Sn2GeSi2 (C2/m)

The starting structure is that of Si (Fd-3m), with 1/5 of the Si replaced by Ge and 2/5 of the Si replaced by Sn in one ordered arrangement.

Method
PBEsol: plane-wave DFT, gave the structure
MACE-MPA-0: machine-learned potential, relaxed for itself
r2SCAN: meta-GGA DFT, relaxed for itself

Computing times, on virtual CPUs of a shared AMD EPYC server
Method | k-points | One run
PBEsol | 7×5×3 | 69 s on 1 CPU
r2SCAN | 7×5×3 | 48 s on 1 CPU
HSE06 | 7×5×3 | 89 s on 4 CPUs
MACE-MPA-0 | n/a | under 1 s on 1 CPU
One run is the wall time to compute the 10-atom cell from scratch, at fixed geometry with those k-points, plus any analysis of its bands, orbitals and charges, which differs between methods.

The hardness isn't simulated, but is estimated as 0.151 times the shear modulus, by Teter's empirical rule. In tests on known covalent crystals, that was typically within 20% of the measured hardness, and at times 50% off. It leaves out the hardening of real samples by alloying, dopants and other defects.

Structure
The crystal is monoclinic (C2/m). Its primitive cell in extended XYZ format, in Å:
10
Lattice="0 4.1687 0 1.5863 0 -5.7291 -10.7992 -2.0843 -0.026" pbc="T T T"
Si -0.825 2.084 -0.845
Si -3.03 2.084 -0.018
Si -6.183 0 -5.737
Si -8.388 0 -4.91
Ge -1.965 0 -4.544
Ge -7.248 2.084 -1.211
Sn -4.486 0 -3.777
Sn -8.7 2.084 -3.412
Sn -0.513 0 -2.343
Sn -4.727 2.084 -1.978

Properties
Property | Method and value
Formation energy (eV/atom) | PBEsol gives 0.093, MACE-MPA-0 gives 0.103, r2SCAN gives 0.105
Volume per atom (Å³) | PBEsol gives 25.81, MACE-MPA-0 gives 26.28, r2SCAN gives 26.03
Bulk modulus (GPa) | PBEsol gives 62, MACE-MPA-0 gives 59, r2SCAN gives 64
Vickers hardness estimate (GPa) | PBEsol gives 5.6, MACE-MPA-0 gives 3.4, r2SCAN gives 6.5

It has no band gap in PBEsol.

Stability
At 0 K, PBEsol finds no imaginary vibration at the zone centre. In PBEsol it is unstable against its elements.